Hf3ZrCo4Zn4 (Cm)

This crystal was modelled from ZrCoZn (Cmcm) by replacing 75% of the Zr by Hf in an ordered pattern.

Method
VASP relaxed the cell in r2SCAN, with PBE PAW potentials (Co, Zn, Zr_sv, Hf_pv), a 450 eV cutoff, Gaussian smearing of 0.1 eV. A copy was also relaxed with PBEsol (VASP) and the machine-learned potential PET-OMat-S.

Computing times, on virtual CPUs of a shared AMD EPYC server
Method | k-points | One run
r2SCAN (VASP) | 7×5×5 | 3.7 min on 16 CPUs
PBEsol (VASP) | 7×5×5 | 2.4 min on 8 CPUs
PET-OMat-S | n/a | under 1 s on 1 CPU
One run is the wall time to compute the 12-atom cell from scratch, at fixed geometry with those k-points, plus any analysis of its bands, orbitals and charges, which differs between methods.

The properties listed below are for a state with no moment on Co. The density of states is a broadened average over interpolated bands, and can be 20% or more from the value at the Fermi level itself.

Structure
The crystal is monoclinic, Cm (No. 8), with a = 7.974 Å, b = 10.089 Å, c = 4.858 Å, β = 114.1°. Its sites are Co 4b (0.327, 0.2487, 0.805), 2a (0.423, 0, 0.193), 2a (0.924, 0, 0.197); Zn 4b (0.125, 0.1251, 0.001), 4b (0.125, 0.3747, 0.999); Hf 4b (0.479, 0.2501, 0.416), 2a (0.271, 0, 0.584); Zr 2a (0.771, 0, 0.584).

Properties
Property | Method and value
Formation energy (eV/atom) | r2SCAN gives −0.327, PBEsol gives −0.403, PET-OMat-S gives −0.377
Volume per atom (Å³) | r2SCAN gives 14.86, PBEsol gives 14.61, PET-OMat-S gives 15.20
Bulk modulus (GPa) | PET-OMat-S gives 141
Density of states within 0.4 eV of E_F (states/eV per atom) | r2SCAN gives 0.53, PBEsol gives 0.58

It has no band gap in r2SCAN.

Stability
At 0 K, PET-OMat-S finds no imaginary vibration in a supercell of 24 atoms.